Relaxed structures: Cu2GeTe3

In Cu2GeTe3, a fraction x of the Ge atoms was replaced by Si. Every composition used one cell of 12 atoms with 2 of these sites, and the atoms and the lattice relaxed.

Cu2GeTe3 (Cm), relaxed in HSE06 (our DFT code):
{"group": "Cm", "cell": {"a": 7.357, "b": 12.694, "c": 4.273, "beta": 125.5}, "sites": [["Cu", "4b", 0.0004, 0.3329, 0.0005], ["Ge", "2a", 0.0288, 0, 0.0287], ["Te", "2a", 0.2516, 0.5, 0.2514], ["Te", "4b", 0.2628, 0.1708, 0.2629]]}

Cu2GeTe3 (Cm), relaxed in HSEsol (our DFT code):
{"group": "Cm", "cell": {"a": 7.261, "b": 12.539, "c": 4.223, "beta": 125.57}, "sites": [["Cu", "4b", 0.0007, 0.333, 0.0008], ["Ge", "2a", 0.0282, 0, 0.0281], ["Te", "2a", 0.249, 0.5, 0.2488], ["Te", "4b", 0.2641, 0.1716, 0.2642]]}

Cu2GeTe3 (Cm), relaxed in BLYP (SIESTA):
{"group": "Cm", "cell": {"a": 7.64, "b": 13.226, "c": 4.488, "beta": 125.96}, "sites": [["Cu", "4b", 0.0017, 0.3317, 0.0018], ["Ge", "2a", 0.0222, 0, 0.0221], ["Te", "2a", 0.2438, 0.5, 0.2437], ["Te", "4b", 0.2687, 0.1726, 0.2688]]}

Cu4SiGeTe6 (Cm), relaxed in PBEsol (our DFT code):
{"group": "Cm", "cell": {"a": 7.219, "b": 12.482, "c": 7.218, "beta": 107.86}, "sites": [["Cu", "4b", 0.0015, 0.1662, 0.5001], ["Cu", "4b", 0.4982, 0.1678, 0.9999], ["Ge", "2a", 0.488, 0, 0.5126], ["Si", "2a", 0.4875, 0.5, 0.0122], ["Te", "2a", 0.3674, 0, 0.116], ["Te", "2a", 0.3847, 0.5, 0.6328], ["Te", "4b", 0.3661, 0.1751, 0.6342], ["Te", "4b", 0.367, 0.3309, 0.1324]]}

Cu4SiGeTe6 (Cm), relaxed in BEEF-vdW (VASP):
{"group": "Cm", "cell": {"a": 7.424, "b": 12.807, "c": 7.426, "beta": 108.17}, "sites": [["Cu", "4b", 0.0025, 0.1663, 0.5001], ["Cu", "4b", 0.4968, 0.1681, 0.9991], ["Ge", "2a", 0.4886, 0, 0.5134], ["Si", "2a", 0.4872, 0.5, 0.0125], ["Te", "2a", 0.3622, 0, 0.1169], ["Te", "2a", 0.3849, 0.5, 0.6382], ["Te", "4b", 0.3677, 0.1738, 0.6328], ["Te", "4b", 0.3681, 0.3337, 0.1308]]}

Cu4SiGeTe6 (Cm), relaxed in HSE06 (our DFT code):
{"group": "Cm", "cell": {"a": 7.334, "b": 12.626, "c": 7.333, "beta": 109.36}, "sites": [["Cu", "4b", 0.0003, 0.1655, 0.5], ["Cu", "4b", 0.4991, 0.1673, 0.0004], ["Ge", "2a", 0.4839, 0, 0.5159], ["Si", "2a", 0.4863, 0.5, 0.0142], ["Te", "2a", 0.3656, 0, 0.1225], ["Te", "2a", 0.3773, 0.5, 0.6351], ["Te", "4b", 0.369, 0.1722, 0.6308], ["Te", "4b", 0.3717, 0.334, 0.1283]]}

Cu4SiGeTe6 (Cm), relaxed in HSEsol (our DFT code):
{"group": "Cm", "cell": {"a": 7.239, "b": 12.477, "c": 7.238, "beta": 109.2}, "sites": [["Cu", "4b", 0.0001, 0.1656, 0.5], ["Cu", "4b", 0.499, 0.1672, 0.0007], ["Ge", "2a", 0.4844, 0, 0.5156], ["Si", "2a", 0.4864, 0.5, 0.0139], ["Te", "2a", 0.3674, 0, 0.1216], ["Te", "2a", 0.3784, 0.5, 0.6332], ["Te", "4b", 0.3684, 0.1729, 0.6315], ["Te", "4b", 0.3708, 0.3329, 0.1291]]}

Cu4SiGeTe6 (Cm), relaxed in BLYP (SIESTA):
{"group": "Cm", "cell": {"a": 7.603, "b": 13.12, "c": 7.609, "beta": 108.05}, "sites": [["Cu", "4b", 0.0016, 0.1668, 0.501], ["Cu", "4b", 0.4976, 0.1689, 0.9994], ["Ge", "2a", 0.4883, 0, 0.512], ["Si", "2a", 0.4885, 0.5, 0.0113], ["Te", "2a", 0.3629, 0, 0.1149], ["Te", "2a", 0.3854, 0.5, 0.6377], ["Te", "4b", 0.3662, 0.1741, 0.6335], ["Te", "4b", 0.3686, 0.3337, 0.1314]]}

Cu2SiTe3 (Cm), relaxed in BEEF-vdW (VASP):
{"group": "Cm", "cell": {"a": 7.394, "b": 12.709, "c": 4.31, "beta": 125.63}, "sites": [["Cu", "4b", 0.4998, 0.166, 0.9997], ["Si", "2a", 0.0274, 0, 0.0276], ["Te", "2a", 0.2615, 0.5, 0.2616], ["Te", "4b", 0.2591, 0.1679, 0.2592]]}

Cu2SiTe3 (started in Cm), relaxed in HSE06 (our DFT code):
{"group": "Imm2", "cell": {"a": 4.202, "b": 12.558, "c": 5.983}, "sites": [["Cu", "4d", 0, 0.1657, 0.9991], ["Si", "2b", 0, 0.5, 0.9687], ["Te", "2a", 0, 0, 0.7373], ["Te", "4d", 0, 0.3327, 0.7445]]}

Cu2SiTe3 (Cm), relaxed in BLYP (SIESTA):
{"group": "Cm", "cell": {"a": 7.57, "b": 13.012, "c": 4.426, "beta": 125.78}, "sites": [["Cu", "4b", 0.0003, 0.3331, 0.0004], ["Si", "2a", 0.0261, 0, 0.026], ["Te", "2a", 0.2591, 0.5, 0.2589], ["Te", "4b", 0.2605, 0.1678, 0.2605]]}
